Relaxed structures: PbGa2O4

In PbGa2O4, a fraction x of the Ga atoms was replaced by Al. Every composition used one cell of 14 atoms with 4 of these sites, and the atoms and the lattice relaxed.

PbGa2O4 (Ama2), relaxed in LDA (SIESTA):
{"group": "Ama2", "cell": {"a": 8.446, "b": 9.216, "c": 5.223}, "sites": [["Ga", "8c", 0.0519, 0.326, 0.0357], ["O", "4a", 0, 0, 0.6883], ["O", "4b", 0.25, 0.3025, 0.1826], ["O", "8c", 0.0589, 0.3241, 0.6861], ["Pb", "4b", 0.25, 0.4858, 0.4939]]}

Pb2AlGa3O8 (P1), relaxed in LDA (SIESTA):
14
Lattice="8.4244 -0.0146 -0.0022 -0.0087 4.5831 2.5861 0.0073 -4.5864 2.5919" pbc="T T T"
O 0.018 -0.01 1.586
O 2.113 1.825 1.648
O 6.28 -1.781 1.691
O 4.185 -0.06 1.695
Al 4.666 -1.603 2.384
Ga 7.975 -1.608 2.399
Ga 0.44 1.59 2.397
Ga 3.792 1.586 2.402
Pb 2.121 -4.455 2.609
Pb 6.29 4.442 2.6
O 4.739 -1.67 4.135
O 7.935 -1.618 4.224
O 0.448 1.578 4.222
O 3.745 1.667 4.226

PbAlGaO4 (Cc), relaxed in LDA (SIESTA):
{"group": "Cc", "cell": {"a": 5.132, "b": 9.12, "c": 8.404, "beta": 90.03}, "sites": [["Al", "4a", 0.0409, 0.3236, 0.9456], ["Ga", "4a", 0.0366, 0.3292, 0.5513], ["O", "4a", 0.1721, 0.305, 0.753], ["O", "4a", 0.1781, 0.4915, 0.004], ["O", "4a", 0.181, 0.177, 0.0521], ["O", "4a", 0.2002, 0.1824, 0.4396], ["Pb", "4a", 0.4994, 0.4855, 0.7543]]}

Pb2Al3GaO8 (P1), relaxed in LDA (SIESTA):
14
Lattice="8.3894 0.0101 0.0008 0.0059 4.5399 2.54 -0.0053 -4.5434 2.5463" pbc="T T T"
O 4.149 -0.07 1.606
O 6.301 -1.711 1.722
O 0.012 0.007 1.718
O 2.064 1.789 1.675
Al 4.661 -1.583 2.33
Al 7.941 -1.552 2.341
Al 0.441 1.586 2.336
Ga 3.762 1.561 2.347
Pb 2.06 -4.406 2.537
Pb 6.294 4.417 2.525
O 7.916 -1.668 4.09
O 4.685 -1.622 4.08
O 0.456 1.694 4.082
O 3.794 1.599 4.17

PbAl2O4 (Ama2), relaxed in PBEsol (VASP):
{"group": "Ama2", "cell": {"a": 8.466, "b": 9.211, "c": 5.094}, "sites": [["Al", "8c", 0.0541, 0.3277, 0.0424], ["O", "4a", 0, 0, 0.659], ["O", "4b", 0.25, 0.312, 0.1618], ["O", "8c", 0.0555, 0.3115, 0.6973], ["Pb", "4b", 0.25, 0.4724, 0.508]]}

PbAl2O4 (Ama2), relaxed in LDA (SIESTA):
{"group": "Ama2", "cell": {"a": 8.379, "b": 9.045, "c": 5.038}, "sites": [["Al", "8c", 0.0538, 0.3271, 0.042], ["O", "4a", 0, 0, 0.669], ["O", "4b", 0.25, 0.3091, 0.1598], ["O", "8c", 0.0526, 0.3167, 0.695], ["Pb", "4b", 0.25, 0.4854, 0.5056]]}
